Relaxed structures: RhAl2

One point defect at a time was put into RhAl2: Al vacancy; Rh vacancy; N interstitial. The perfect cell has 24 atoms. Its lattice was held, and the atoms relaxed.

RhAl2 (P4/mmm), relaxed in r2SCAN (VASP):
{"group": "P4/mmm", "cell": {"a": 4.238, "c": 2.784}, "sites": [["Al", "2f", 0, 0.5, 0], ["Rh", "1b", 0, 0, 0.5]]}

A neutral Al vacancy in RhAl2 (P4/mmm), 24-atom cell, relaxed in r2SCAN (VASP):
{"group": "Immm", "cell": {"a": 8.477, "b": 8.477, "c": 11.138}, "sites": [["Al", "2a", 0, 0, 0], ["Al", "2b", 0, 0.5, 0.5], ["Al", "2c", 0, 0, 0.5], ["Al", "4i", 0, 0, 0.2504], ["Al", "4j", 0, 0.5, 0.2397], ["Al", "8k", 0.25, 0.25, 0.25], ["Al", "8n", 0.244, 0.2627, 0], ["Rh", "8l", 0, 0.2415, 0.1271], ["Rh", "8l", 0, 0.2501, 0.3764]]}

A neutral Al vacancy in RhAl2 (P4/mmm), 24-atom cell, relaxed in PBE (VASP):
{"group": "Immm", "cell": {"a": 8.531, "b": 8.531, "c": 11.212}, "sites": [["Al", "2a", 0, 0, 0], ["Al", "2b", 0, 0.5, 0.5], ["Al", "2c", 0, 0, 0.5], ["Al", "4i", 0, 0, 0.2505], ["Al", "4j", 0, 0.5, 0.2395], ["Al", "8k", 0.25, 0.25, 0.25], ["Al", "8n", 0.2439, 0.2642, 0], ["Rh", "8l", 0, 0.2417, 0.1269], ["Rh", "8l", 0, 0.2502, 0.3766]]}

A neutral Rh vacancy in RhAl2 (P4/mmm), 24-atom cell, relaxed in r2SCAN (VASP):
{"group": "I4/mmm", "cell": {"a": 8.477, "c": 11.138}, "sites": [["Al", "16n", 0, 0.2485, 0.1247], ["Al", "16n", 0, 0.2495, 0.3745], ["Rh", "2b", 0, 0, 0.5], ["Rh", "4c", 0, 0.5, 0], ["Rh", "4d", 0, 0.5, 0.25], ["Rh", "4e", 0, 0, 0.2423]]}

A neutral Rh vacancy in RhAl2 (P4/mmm), 24-atom cell, relaxed in PBE (VASP):
{"group": "I4/mmm", "cell": {"a": 8.531, "c": 11.212}, "sites": [["Al", "16n", 0, 0.248, 0.1241], ["Al", "16n", 0, 0.2494, 0.3744], ["Rh", "2b", 0, 0, 0.5], ["Rh", "4c", 0, 0.5, 0], ["Rh", "4d", 0, 0.5, 0.25], ["Rh", "4e", 0, 0, 0.2425]]}

A neutral N interstitial in RhAl2 (P4/mmm), 24-atom cell, relaxed in r2SCAN (VASP):
{"group": "I4/mmm", "cell": {"a": 8.477, "c": 11.138}, "sites": [["Al", "8i", 0, 0.2204, 0], ["Al", "8j", 0, 0.2555, 0.5], ["Al", "16n", 0, 0.2542, 0.2475], ["N", "2a", 0, 0, 0], ["Rh", "16m", 0.2446, 0.2446, 0.3741]]}

A neutral N interstitial in RhAl2 (P4/mmm), 24-atom cell, relaxed in PBE (VASP):
{"group": "I4/mmm", "cell": {"a": 8.531, "c": 11.212}, "sites": [["Al", "8i", 0, 0.2213, 0], ["Al", "8j", 0, 0.2555, 0.5], ["Al", "16n", 0, 0.2548, 0.2472], ["N", "2a", 0, 0, 0], ["Rh", "16m", 0.2445, 0.2445, 0.3743]]}
